Tetragonal ScAlV2O8 from first principles

This crystal was derived from ScVO4 (I41/amd) by replacing 50% of the Sc by Al in an ordered pattern.

We optimised the atoms and lattice with plane-wave HSE06 in VASP, keeping the symmetry. We then ran local-orbital LDA+U (SIESTA; U = 3 eV on V 3d) on the result. For comparison we relaxed it with r2SCAN (VASP).

Computing times, on virtual CPUs of a shared Intel Xeon server
Method | k-points | One run
HSE06 (VASP) | 3×3×3 | not given
r2SCAN (VASP) | 5×5×5 | not given
LDA+U (SIESTA) | 5×5×5 | 61 s on 4 CPUs
SCAN (VASP) | 5×5×5 | not given
TM (VASP) | 5×5×5 | not given
M06-SX (VASP) | 3×3×3 | not given
One run is the wall time to compute the 12-atom cell from scratch, at fixed geometry with those k-points, plus any analysis of its bands, orbitals and charges, which differs between methods. Semilocal runs correct the energies, forces and stresses of HSE06 (VASP) for a coarse k-mesh, and a single run's time leaves them out.

A machine-learned potential finds that this structure, once disturbed, distorts and gains at least 42 meV per atom. The HSE06 k-mesh is coarse, which can put its gap about 0.05 eV off.

Property | HSE06 | r2SCAN | LDA+U
Band gap (eV) | 4.16 | 2.91 | 2.76
Formation energy (eV/atom) | −2.740 | −2.879 | n/a
Volume per atom (Å³) | 10.91 | 10.98 | n/a
Harmonic-mean electron mass (m_e) | n/a | 1.432 | n/a
Harmonic-mean hole mass (m_e) | n/a | 2.38 | n/a

In HSE06 the gap is direct; the valence edge is mainly O p; the conduction edge is mainly V d.

At 0 K, the machine-learned potential PET-OMAD-S finds it unstable, with imaginary vibration at the zone centre (down to 189i cm⁻¹).

The crystal is tetragonal (I-4m2). Its primitive cell in POSCAR format:
ScAlV2O8
1.0
-3.2511 3.2511 3.0966
3.2511 -3.2511 3.0966
3.2511 3.2511 -3.0966
O Al Sc V
8 1 1 2
Direct
0.1218 0.3303 0.7915
0.6224 0.9256 0.6969
0.0744 0.7713 0.6969
0.6697 0.4612 0.7915
0.5388 0.3303 0.2085
0.2287 0.9256 0.3031
0.0744 0.3776 0.3031
0.6697 0.8782 0.2085
0.75 0.25 0.5
0 0 0
0.5 0.5 0
0.25 0.75 0.5

Sc has 8 O at 2.02 to 2.45 Å; Al has 8 O at 1.96 to 2.38 Å; V has 4 O at 1.68 to 1.72 Å.